Computed properties of SrCrO4 (Pnma)

SrCrO4 was modelled from BaCrO4 (Pnma) by replacing Ba by Sr.

Method
We optimised the atoms and lattice with plane-wave r2SCAN in VASP, keeping the symmetry. We then ran the hybrid HSE06 (VASP) on the result. For comparison we relaxed it with PBEsol (VASP).

Computing times, on virtual CPUs of a shared Intel Xeon server
Method | k-points | One run
r2SCAN (VASP) | 3×4×3 | 3.6 min on 8 CPUs
PBEsol (VASP) | 3×4×3 | 3.7 min on 2 CPUs
LAK (VASP) | 3×4×3 | 14 min on 2 CPUs
r2SCANh (VASP) | 2×2×2 | 8.1 min on 16 CPUs
HSE06 (VASP) | 2×2×2 | 14 min on 16 CPUs
One run is the wall time to compute the 24-atom cell from scratch, at fixed geometry with those k-points, plus any analysis of its bands, orbitals and charges, which differs between methods.

A machine-learned potential finds that this structure, once disturbed, distorts and gains at least 13 meV per atom. The properties listed below are for a state with no moment on Cr. Optical values are for the mean permittivity over polarisations, from direct transitions, broadened by 0.1 eV or more, and lack excitons, local fields and phonons. They have a k-mesh of their own (4×6×4), which can leave them a few per cent off. For HSE06 they come from the transitions of r2SCAN, all moved by the difference between the direct gaps, which can jump by a few tenths of an eV where that gap changes its k-point or its bands. The onset of absorption is not the band gap. In tests on known crystals, it was typically 23% too low in PBEsol and 8% too low in r2SCAN, but 9% too high with the hybrid HSE06. In tests on transparent crystals, the index at 589 nm was typically 11% too high in PBEsol and 6% too high in r2SCAN, and 3 or 4% off with the hybrid HSE06.

Properties
Property | Method and value
Band gap (eV) | r2SCAN gives 2.83, HSE06 gives 4.05, PBEsol gives 2.65
Formation energy (eV/atom) | r2SCAN gives −2.467, PBEsol gives −2.438
Volume per atom (Å³) | r2SCAN gives 14.07, PBEsol gives 13.78
Onset of strong absorption (10 per μm), in eV | r2SCAN gives 2.97, HSE06 gives 4.15, PBEsol gives 2.81
Reflectance at 589 nm (%) | r2SCAN gives 17.3, HSE06 gives 13.3, PBEsol gives 19.3

In r2SCAN the gap is nearly direct; the valence edge is mainly O p; the conduction edge is mainly Cr d.

Experiment
A sample of this composition has been made, with a cell that fits P21/c (Gleissner et al., 2016).

Stability
At 0 K, the machine-learned potential PET-OMAD-S finds it unstable, with imaginary vibration at the zone centre (down to 68i cm⁻¹).

Structure
The crystal is orthorhombic, Pnma (No. 62), with a = 8.574 Å, b = 5.547 Å, c = 7.099 Å. Its sites are O 4c (0.194, 1/4, 0.523), 4c (0.118, 3/4, 0.407), 8d (0.077, 0.005, 0.819); Cr 4c (0.057, 1/4, 0.686); Sr 4c (0.180, 1/4, 0.159).